Computed properties of SnCdGe2P4 (Cm)

This crystal was built from SnZnGe2N4 (Cm; itself made from SnGeN2 by substitution) by replacing Zn by Cd, then replacing N by P.

Method
Structure relaxed by PBEsol in the program VASP. Relaxed separately: the machine-learned potential PET-OMat-S.

Computing times, on virtual CPUs of a shared server
Method | k-points | One run
PBEsol (VASP) | 7×7×7 | 2.9 min on 4 CPUs
PET-OMat-S | n/a | under 1 s on 1 CPU
One run is the wall time to compute the 8-atom cell from scratch, at fixed geometry with those k-points, plus any analysis of its bands, orbitals and charges, which differs between methods.

An atom moved by 1.2 Å as the cell relaxed, so its bonds may not be those that it was built with. The cell's proportions changed by 43% as it relaxed. A machine-learned potential finds that this structure, once disturbed, distorts and gains at least 113 meV per atom. The density of states is a broadened average over interpolated bands, and can be 20% or more from the value at the Fermi level itself. The formation energy's elemental references include orthorhombic P.

Structure
The crystal is monoclinic (Cm). Its primitive cell in fractional coordinates:
a, b, c = 6.526, 6.526, 6.309 Å; α, β, γ = 118.04°, 118.04°, 49.41°
P 0.6171 0.6171 0.0318
P 0.378 0.378 0.2801
P 0.9679 0.5429 0.6017
P 0.5429 0.9679 0.6017
Cd 0.8899 0.8899 0.2514
Ge 0.5941 0.5941 0.6417
Ge 0.3918 0.3918 0.9192
Sn 0.1184 0.1184 0.1724

Properties
Property | Method and value
Formation energy (eV/atom) | PBEsol gives 0.193, PET-OMat-S gives 0.182
Volume per atom (Å³) | PBEsol gives 21.82, PET-OMat-S gives 23.40
Bulk modulus (GPa) | PET-OMat-S gives 37
Density of states at E_F (states/eV per atom) | PBEsol gives 0.37

It has no band gap in PBEsol.

Stability
At 0 K, PET-OMat-S finds it unstable, with imaginary vibration in a supercell of 64 atoms (down to 117i cm⁻¹). In PBEsol it is unstable against its elements.